Relaxed structures: Pt2Te

In Pt2Te, one Te atom in 8 was replaced by P or I. All runs used one cell of 24 atoms, in which the atoms and the lattice relaxed.

Pt2Te (P63/mmc), relaxed in r2SCAN (our DFT code):
{"group": "P6_3/mmc", "cell": {"a": 3.919, "c": 8.826}, "sites": [["Pt", "4f", "1/3", "2/3", 0.5845], ["Te", "2b", 0, 0, 0.25]]}

Pt2Te (P63/mmc), relaxed in vdW-DF3-opt1 (Quantum ESPRESSO):
{"group": "P6_3/mmc", "cell": {"a": 3.922, "c": 8.762}, "sites": [["Pt", "4f", "1/3", "2/3", 0.5839], ["Te", "2b", 0, 0, 0.25]]}

Pt2Te (P63/mmc), relaxed in r2SCAN+SOC (our DFT code):
{"group": "P6_3/mmc", "cell": {"a": 3.924, "c": 8.793}, "sites": [["Pt", "4f", "1/3", "2/3", 0.5842], ["Te", "2b", 0, 0, 0.25]]}

Pt2Te (P63/mmc), relaxed in HISS (our DFT code):
{"group": "P6_3/mmc", "cell": {"a": 3.876, "c": 8.8}, "sites": [["Pt", "4f", "1/3", "2/3", 0.5847], ["Te", "2b", 0, 0, 0.25]]}

P substituting for Te in Pt2Te (P63/mmc), 1 in 8, relaxed in r2SCAN (our DFT code):
{"group": "P-6m2", "cell": {"a": 7.706, "c": 8.911}, "sites": [["P", "1a", 0, 0, 0], ["Pt", "2h", "1/3", "2/3", 0.3169], ["Pt", "2i", "2/3", "1/3", 0.1691], ["Pt", "6n", 0.1545, 0.309, 0.1562], ["Pt", "6n", 0.3318, 0.1659, 0.3371], ["Te", "1b", 0, 0, 0.5], ["Te", "3j", 0.5016, 0.0031, 0], ["Te", "3k", 0.0104, 0.5052, 0.5]]}

P substituting for Te in Pt2Te (P63/mmc), 1 in 8, relaxed in PBEsol (our DFT code):
{"group": "P-6m2", "cell": {"a": 7.679, "c": 8.799}, "sites": [["P", "1a", 0, 0, 0], ["Pt", "2h", "1/3", "2/3", 0.3153], ["Pt", "2i", "2/3", "1/3", 0.1678], ["Pt", "6n", 0.154, 0.3081, 0.1566], ["Pt", "6n", 0.333, 0.1665, 0.3376], ["Te", "1b", 0, 0, 0.5], ["Te", "3j", 0.5008, 0.0017, 0], ["Te", "3k", 0.0118, 0.5059, 0.5]]}

P substituting for Te in Pt2Te (P63/mmc), 1 in 8, relaxed in vdW-DF3-opt1 (Quantum ESPRESSO):
{"group": "P-6m2", "cell": {"a": 7.708, "c": 8.866}, "sites": [["P", "1a", 0, 0, 0], ["Pt", "2h", "1/3", "2/3", 0.3141], ["Pt", "2i", "2/3", "1/3", 0.1695], ["Pt", "6n", 0.1543, 0.3086, 0.157], ["Pt", "6n", 0.3324, 0.1662, 0.3369], ["Te", "1b", 0, 0, 0.5], ["Te", "3j", 0.5014, 0.0028, 0], ["Te", "3k", 0.012, 0.506, 0.5]]}

P substituting for Te in Pt2Te (P63/mmc), 1 in 8, relaxed in r2SCAN+SOC (our DFT code):
{"group": "P-6m2", "cell": {"a": 7.721, "c": 8.871}, "sites": [["P", "1a", 0, 0, 0], ["Pt", "2h", "1/3", "2/3", 0.3166], ["Pt", "2i", "2/3", "1/3", 0.1693], ["Pt", "6n", 0.1548, 0.3095, 0.1565], ["Pt", "6n", 0.3318, 0.1659, 0.3368], ["Te", "1b", 0, 0, 0.5], ["Te", "3j", 0.5016, 0.0032, 0], ["Te", "3k", 0.0106, 0.5053, 0.5]]}

P substituting for Te in Pt2Te (P63/mmc), 1 in 8, relaxed in HSE06 (our DFT code):
{"group": "P-6m2", "cell": {"a": 7.668, "c": 8.864}, "sites": [["P", "1a", 0, 0, 0], ["Pt", "2h", "1/3", "2/3", 0.3212], ["Pt", "2i", "2/3", "1/3", 0.1675], ["Pt", "6n", 0.1556, 0.3113, 0.1566], ["Pt", "6n", 0.332, 0.166, 0.3368], ["Te", "1b", 0, 0, 0.5], ["Te", "3j", 0.5009, 0.0019, 0], ["Te", "3k", 0.0079, 0.5039, 0.5]]}

P substituting for Te in Pt2Te (P63/mmc), 1 in 8, relaxed in HISS (our DFT code):
{"group": "P-6m2", "cell": {"a": 7.641, "c": 8.847}, "sites": [["P", "1a", 0, 0, 0], ["Pt", "2h", "1/3", "2/3", 0.3232], ["Pt", "2i", "2/3", "1/3", 0.1673], ["Pt", "6n", 0.1564, 0.3128, 0.1568], ["Pt", "6n", 0.3317, 0.1659, 0.3363], ["Te", "1b", 0, 0, 0.5], ["Te", "3j", 0.501, 0.002, 0], ["Te", "3k", 0.0065, 0.5032, 0.5]]}

I substituting for Te in Pt2Te (P63/mmc), 1 in 8, relaxed in r2SCAN (our DFT code):
{"group": "P-6m2", "cell": {"a": 7.827, "c": 8.903}, "sites": [["I", "1a", 0, 0, 0], ["Pt", "2h", "1/3", "2/3", 0.337], ["Pt", "2i", "2/3", "1/3", 0.1639], ["Pt", "6n", 0.1692, 0.3384, 0.17], ["Pt", "6n", 0.3345, 0.1673, 0.3337], ["Te", "1b", 0, 0, 0.5], ["Te", "3j", 0.002, 0.501, 0], ["Te", "3k", 0.5006, 0.0011, 0.5]]}

I substituting for Te in Pt2Te (P63/mmc), 1 in 8, relaxed in PBEsol (our DFT code):
{"group": "P-6m2", "cell": {"a": 7.836, "c": 8.693}, "sites": [["I", "1a", 0, 0, 0], ["Pt", "2h", "1/3", "2/3", 0.336], ["Pt", "2i", "2/3", "1/3", 0.1645], ["Pt", "6n", 0.1683, 0.3367, 0.1678], ["Pt", "6n", 0.3339, 0.167, 0.3344], ["Te", "1b", 0, 0, 0.5], ["Te", "3j", 0.0004, 0.5002, 0], ["Te", "3k", 0.5001, 0.0003, 0.5]]}

I substituting for Te in Pt2Te (P63/mmc), 1 in 8, relaxed in vdW-DF3-opt1 (Quantum ESPRESSO):
{"group": "P-6m2", "cell": {"a": 7.848, "c": 8.804}, "sites": [["I", "1a", 0, 0, 0], ["Pt", "2h", "1/3", "2/3", 0.3363], ["Pt", "2i", "2/3", "1/3", 0.1649], ["Pt", "6n", 0.1689, 0.3377, 0.1696], ["Pt", "6n", 0.3341, 0.1671, 0.3333], ["Te", "1b", 0, 0, 0.5], ["Te", "3j", 0.0012, 0.5006, 0], ["Te", "3k", 0.5005, 0.0011, 0.5]]}

I substituting for Te in Pt2Te (P63/mmc), 1 in 8, relaxed in r2SCAN+SOC (our DFT code):
{"group": "P-6m2", "cell": {"a": 7.844, "c": 8.858}, "sites": [["I", "1a", 0, 0, 0], ["Pt", "2h", "1/3", "2/3", 0.3366], ["Pt", "2i", "2/3", "1/3", 0.1644], ["Pt", "6n", 0.1691, 0.3382, 0.1701], ["Pt", "6n", 0.3344, 0.1672, 0.3336], ["Te", "1b", 0, 0, 0.5], ["Te", "3j", 0.0019, 0.5009, 0], ["Te", "3k", 0.5005, 0.001, 0.5]]}

I substituting for Te in Pt2Te (P63/mmc), 1 in 8, relaxed in HSE06 (our DFT code):
{"group": "P-6m2", "cell": {"a": 7.781, "c": 8.865}, "sites": [["I", "1a", 0, 0, 0], ["Pt", "2h", "1/3", "2/3", 0.3358], ["Pt", "2i", "2/3", "1/3", 0.164], ["Pt", "6n", 0.1687, 0.3373, 0.1689], ["Pt", "6n", 0.3343, 0.1672, 0.3344], ["Te", "1b", 0, 0, 0.5], ["Te", "3j", 0.0015, 0.5008, 0], ["Te", "3k", 0.0001, 0.5, 0.5]]}

I substituting for Te in Pt2Te (P63/mmc), 1 in 8, relaxed in HISS (our DFT code):
{"group": "P-6m2", "cell": {"a": 7.741, "c": 8.881}, "sites": [["I", "1a", 0, 0, 0], ["Pt", "2h", "1/3", "2/3", 0.3352], ["Pt", "2i", "2/3", "1/3", 0.1642], ["Pt", "6n", 0.1686, 0.3372, 0.1692], ["Pt", "6n", 0.3343, 0.1672, 0.3345], ["Te", "1b", 0, 0, 0.5], ["Te", "3j", 0.0016, 0.5008, 0], ["Te", "3k", 0.0006, 0.5003, 0.5]]}
